Relaxed structures: Sn

A uniaxial stress strained pure Sn along [100]. Positive strain is tensile. The atoms and the rest of the lattice relaxed, so that the only stress is the imposed one.

Sn (I4/mmm), -1.2% uniaxial strain along [100], relaxed in r2SCAN (our DFT code):
{"group": "Immm", "cell": {"a": 3.449, "b": 3.915, "c": 3.999}, "sites": [["Sn", "2a", 0, 0, 0]]}

Sn (I4/mmm), -1.2% uniaxial strain along [100], relaxed in PBEsol (our DFT code):
{"group": "Immm", "cell": {"a": 3.435, "b": 3.862, "c": 3.944}, "sites": [["Sn", "2a", 0, 0, 0]]}

Sn (I4/mmm), -1.2% uniaxial strain along [100], relaxed in AM05 (Quantum ESPRESSO):
{"group": "Immm", "cell": {"a": 3.438, "b": 3.855, "c": 3.935}, "sites": [["Sn", "2a", 0, 0, 0]]}

Sn (I4/mmm), -2.4% uniaxial strain along [100], relaxed in r2SCAN (our DFT code):
{"group": "Immm", "cell": {"a": 3.447, "b": 3.868, "c": 4.032}, "sites": [["Sn", "2a", 0, 0, 0]]}

Sn (I4/mmm), -2.4% uniaxial strain along [100], relaxed in PBEsol (our DFT code):
{"group": "Immm", "cell": {"a": 3.437, "b": 3.816, "c": 3.983}, "sites": [["Sn", "2a", 0, 0, 0]]}

Sn (I4/mmm), -2.4% uniaxial strain along [100], relaxed in AM05 (Quantum ESPRESSO):
{"group": "Immm", "cell": {"a": 3.439, "b": 3.808, "c": 3.975}, "sites": [["Sn", "2a", 0, 0, 0]]}

Sn (I4/mmm), -2.4% uniaxial strain along [100], relaxed in SCAN (VASP):
{"group": "Immm", "cell": {"a": 3.449, "b": 3.851, "c": 4.008}, "sites": [["Sn", "2a", 0, 0, 0]]}

Sn (I4/mmm), -3.6% uniaxial strain along [100], relaxed in r2SCAN (our DFT code):
{"group": "Immm", "cell": {"a": 3.449, "b": 3.82, "c": 4.079}, "sites": [["Sn", "2a", 0, 0, 0]]}

Sn (I4/mmm), -3.6% uniaxial strain along [100], relaxed in PBEsol (our DFT code):
{"group": "Immm", "cell": {"a": 3.446, "b": 3.769, "c": 4.02}, "sites": [["Sn", "2a", 0, 0, 0]]}

Sn (I4/mmm), -3.6% uniaxial strain along [100], relaxed in AM05 (Quantum ESPRESSO):
{"group": "Immm", "cell": {"a": 3.469, "b": 3.761, "c": 3.991}, "sites": [["Sn", "2a", 0, 0, 0]]}

Sn (I4/mmm), -3.6% uniaxial strain along [100], relaxed in SCAN (VASP):
{"group": "Immm", "cell": {"a": 3.45, "b": 3.803, "c": 4.055}, "sites": [["Sn", "2a", 0, 0, 0]]}

Sn (I4/mmm), -3.6% uniaxial strain along [100], other dimensions held, relaxed in r2SCAN (our DFT code):
{"group": "Immm", "cell": {"a": 3.45, "b": 3.82, "c": 3.963}, "sites": [["Sn", "2a", 0, 0, 0]]}

Sn (I4/mmm), -3.6% uniaxial strain along [100], other dimensions held, relaxed in PBEsol (our DFT code):
{"group": "Immm", "cell": {"a": 3.434, "b": 3.769, "c": 3.909}, "sites": [["Sn", "2a", 0, 0, 0]]}

Sn (I4/mmm), -3.6% uniaxial strain along [100], other dimensions held, relaxed in AM05 (Quantum ESPRESSO):
{"group": "Immm", "cell": {"a": 3.436, "b": 3.761, "c": 3.901}, "sites": [["Sn", "2a", 0, 0, 0]]}

Sn (I4/mmm), -3.6% uniaxial strain along [100], other dimensions held, relaxed in SCAN (VASP):
{"group": "Immm", "cell": {"a": 3.449, "b": 3.803, "c": 3.945}, "sites": [["Sn", "2a", 0, 0, 0]]}
